Orthorhombic Hg2ZnSe2Te from first principles

This crystal was built from Cd2ZnSe2Te (Immm; itself made from CdSe by substitution) by replacing Cd by Hg.

Method
Structure relaxed by PBEsol in the program VASP. Relaxed separately: the machine-learned potential PET-OMat-S.

Computing times, on virtual CPUs of a shared server
Method | k-points | One run
PBEsol (VASP) | 10×10×10 | 2.9 min on 4 CPUs
PET-OMat-S | n/a | under 1 s on 1 CPU
One run is the wall time to compute the 6-atom cell from scratch, at fixed geometry with those k-points, plus any analysis of its bands, orbitals and charges, which differs between methods.

A machine-learned potential finds that this structure, once disturbed, distorts and gains at least 94 meV per atom. The density of states is a broadened average over interpolated bands, and can be 20% or more from the value at the Fermi level itself.

Structure
The crystal is orthorhombic (Immm). Its primitive cell in extended XYZ format, in Å:
6
Lattice="-3.9584 0 0 0 5.6929 0 1.9792 -2.8464 -6.0704" pbc="T T T"
Zn 0 0 0
Se -1.979 0 -1.847
Se 0 2.846 -4.223
Hg 0 0 -3.889
Hg -1.979 2.846 -2.182
Te 0 2.846 0

Properties
Property | Method and value
Formation energy (eV/atom) | PBEsol gives −0.137, PET-OMat-S gives −0.099
Volume per atom (Å³) | PBEsol gives 22.80, PET-OMat-S gives 24.32
Density of states at E_F (states/eV per atom) | PBEsol gives 0.46

It has no band gap in PBEsol, and the states at the Fermi level are mainly Se p and Te p.

Stability
At 0 K, PET-OMat-S finds a vibration that is very soft or unstable.